CaCdO2 (R-3m)

This crystal was built from MgCdO2 (R-3m) by replacing Mg by Ca.

r2SCAN: meta-GGA DFT (VASP), gave the structure
HSE06: hybrid DFT (VASP), at the r2SCAN geometry

Computing times, on virtual CPUs of a shared Intel Xeon server
Method | k-points | One run
r2SCAN (VASP) | 11×11×11 | 2.1 min on 1 CPU
mBJ (VASP) | 11×11×11 | 2 min on 1 CPU
B3PW91 (VASP) | 6×6×6 | 1.9 min on 16 CPUs
HSE06 (VASP) | 6×6×6 | 2.1 min on 16 CPUs
RPA@r2SCAN (VASP) | n/a | 27 min on 8 CPUs
One run is the wall time to compute the 4-atom cell from scratch, at fixed geometry with those k-points, plus any analysis of its bands, orbitals and charges, which differs between methods. The RPA's time for a cell covers about twenty starts of its program, on the primitive cell and several k-meshes, which count as one run.

A mobility here is the drift mobility that phonons alone allow, with no impurities, defects or alloy disorder; a Hall mobility can be 0.6 to 2 times that. It is from the Boltzmann equation at the r2SCAN geometry, with bands fitted to a separate HSE06 run and spin–orbit coupling added. The phonons and couplings are PBEsol's, as the program for them takes no meta-GGA. The phonons are adjusted to match the speeds of sound and zone-centre vibrations of r2SCAN (VASP), and PBEsol's permittivity is lowered by a rule tuned to measured ones. In tests with r2SCAN the mobility was 0.7 to 1.2 times the highest measured one for the purest crystals (Si, Ge, GaAs and InP). Across 33 crystals this ratio was typically 1.3, as it was with PBEsol, and between 0.8 and 5 in four cases out of five. A change of under about 10% can be numerical.

The crystal is trigonal, R-3m (No. 166, hexagonal axes), with a = 3.393 Å, c = 16.199 Å. Its sites are O 6c (0, 0, 0.2508); Ca 3a (0, 0, 0); Cd 3b (0, 0, 1/2).

At 0 K, r2SCAN finds no imaginary vibration at the zone centre. The RPA's numerical error is about 5 meV per atom in a crystal with a clear gap and 15 in one without, or at times three times that, so it doesn't resolve smaller differences. In RPA@r2SCAN (VASP), at the r2SCAN geometry, this crystal's formation energy from the elements is −2.266 eV/atom.

Method | Band gap (eV) | Formation energy (eV/atom) | Volume per atom (Å³) | Electron mobility at 300 K (mean over directions), in cm²/(V s)
r2SCAN | 2.40 | −2.271 | 13.46 | 199
HSE06 | 3.30 | n/a | n/a | n/a

In r2SCAN the gap is indirect; the valence edge is mainly O p; the conduction edge is mainly Cd s and O s. rMGGAC in the program VASP has no result, as it failed a test of convergence.

The measured optical gap is 2.83 eV (quoted by Vu et al., 2025; on samples of about this composition whose sites are disordered; an optical onset is not the band gap), while HSE06 gives 3.30 eV.